Relaxed structures: Mn2Fe3Pt2Ni

Hydrostatic pressure was applied to Mn2Fe3Pt2Ni. The atoms and the lattice relaxed at each pressure.

Mn2Fe3Pt2Ni (Pmm2), spin-polarized, not the ground state, relaxed in HSE06 (doubtful: it relaxed to a cell whose proportions differ from the given one's by over 8%):
{"group": "Pmm2", "cell": {"a": 3.332, "b": 5.78, "c": 5.863}, "sites": [["Fe", "1a", 0, 0, 0.5201], ["Fe", "2h", 0.5, 0.2479, 0.7491], ["Mn", "2h", 0.5, 0.2532, 0.2466], ["Ni", "1b", 0, 0.5, 0.9848], ["Pt", "1a", 0, 0, 0.9928], ["Pt", "1b", 0, 0.5, 0.5109]]}

Mn2Fe3Pt2Ni (Pmm2), at 3 GPa, spin-polarized, not the ground state, relaxed in r2SCAN:
{"group": "Pmm2", "cell": {"a": 3.494, "b": 5.521, "c": 5.529}, "sites": [["Fe", "1a", 0, 0, 0.5111], ["Fe", "2h", 0.5, 0.25, 0.7496], ["Mn", "2h", 0.5, 0.2541, 0.2458], ["Ni", "1b", 0, 0.5, 0.9916], ["Pt", "1a", 0, 0, 0.9978], ["Pt", "1b", 0, 0.5, 0.5088]]}

Mn2Fe3Pt2Ni (Pmm2), at 3 GPa, spin-polarized, not the ground state, relaxed in PBEsol (doubtful):
{"group": "Pmm2", "cell": {"a": 3.666, "b": 5.072, "c": 5.062}, "sites": [["Fe", "1a", 0, 0, 0.4959], ["Fe", "2h", 0.5, 0.2496, 0.75], ["Mn", "2h", 0.5, 0.2458, 0.2555], ["Ni", "1b", 0, 0.5, 0.9972], ["Pt", "1a", 0, 0, 0.997], ["Pt", "1b", 0, 0.5, 0.4987]]}

Mn2Fe3Pt2Ni (Pmm2), at 3 GPa, spin-polarized, not the ground state, relaxed in HSE06 (doubtful: it relaxed to a cell whose proportions differ from the given one's by over 8%):
{"group": "Pmm2", "cell": {"a": 3.321, "b": 5.738, "c": 5.815}, "sites": [["Fe", "1a", 0, 0, 0.5187], ["Fe", "2h", 0.5, 0.2481, 0.7492], ["Mn", "2h", 0.5, 0.2532, 0.2466], ["Ni", "1b", 0, 0.5, 0.9858], ["Pt", "1a", 0, 0, 0.9931], ["Pt", "1b", 0, 0.5, 0.5108]]}

Mn2Fe3Pt2Ni (Pmm2), at 6 GPa, spin-polarized, not the ground state, relaxed in r2SCAN:
{"group": "Pmm2", "cell": {"a": 3.487, "b": 5.475, "c": 5.491}, "sites": [["Fe", "1a", 0, 0, 0.5097], ["Fe", "2h", 0.5, 0.2501, 0.7498], ["Mn", "2h", 0.5, 0.254, 0.246], ["Ni", "1b", 0, 0.5, 0.9925], ["Pt", "1a", 0, 0, 0.9979], ["Pt", "1b", 0, 0.5, 0.5082]]}

Mn2Fe3Pt2Ni (Pmm2), at 6 GPa, spin-polarized, not the ground state, relaxed in PBEsol (doubtful):
{"group": "Pmm2", "cell": {"a": 3.65, "b": 5.048, "c": 5.039}, "sites": [["Fe", "1a", 0, 0, 0.4959], ["Fe", "2h", 0.5, 0.2489, 0.7495], ["Mn", "2h", 0.5, 0.2452, 0.2558], ["Ni", "1b", 0, 0.5, 0.9975], ["Pt", "1a", 0, 0, 0.9973], ["Pt", "1b", 0, 0.5, 0.4988]]}

Mn2Fe3Pt2Ni (Pmm2), at 6 GPa, spin-polarized, not the ground state, relaxed in HSE06 (doubtful: it relaxed to a cell whose proportions differ from the given one's by over 8%):
{"group": "Pmm2", "cell": {"a": 3.315, "b": 5.697, "c": 5.767}, "sites": [["Fe", "1a", 0, 0, 0.5171], ["Fe", "2h", 0.5, 0.2483, 0.7493], ["Mn", "2h", 0.5, 0.2531, 0.2467], ["Ni", "1b", 0, 0.5, 0.9869], ["Pt", "1a", 0, 0, 0.9934], ["Pt", "1b", 0, 0.5, 0.5106]]}

Mn2Fe3Pt2Ni (Pmm2), at 9 GPa, spin-polarized, not the ground state, relaxed in r2SCAN:
{"group": "Pmm2", "cell": {"a": 3.513, "b": 5.374, "c": 5.455}, "sites": [["Fe", "1a", 0, 0, 0.5069], ["Fe", "2h", 0.5, 0.2506, 0.7511], ["Mn", "2h", 0.5, 0.2533, 0.2465], ["Ni", "1b", 0, 0.5, 0.9937], ["Pt", "1a", 0, 0, 0.9972], ["Pt", "1b", 0, 0.5, 0.5068]]}

Mn2Fe3Pt2Ni (Pmm2), at 9 GPa, spin-polarized, not the ground state, relaxed in PBEsol (doubtful):
{"group": "Pmm2", "cell": {"a": 3.635, "b": 5.026, "c": 5.019}, "sites": [["Fe", "1a", 0, 0, 0.4959], ["Fe", "2h", 0.5, 0.2483, 0.749], ["Mn", "2h", 0.5, 0.2448, 0.256], ["Ni", "1b", 0, 0.5, 0.9978], ["Pt", "1a", 0, 0, 0.9974], ["Pt", "1b", 0, 0.5, 0.4989]]}

Mn2Fe3Pt2Ni (Pmm2), at 9 GPa, spin-polarized, not the ground state, relaxed in HSE06 (doubtful: it relaxed to a cell whose proportions differ from the given one's by over 8%):
{"group": "Pmm2", "cell": {"a": 3.309, "b": 5.665, "c": 5.717}, "sites": [["Fe", "1a", 0, 0, 0.5158], ["Fe", "2h", 0.5, 0.2485, 0.7492], ["Mn", "2h", 0.5, 0.2531, 0.2467], ["Ni", "1b", 0, 0.5, 0.988], ["Pt", "1a", 0, 0, 0.9938], ["Pt", "1b", 0, 0.5, 0.5104]]}
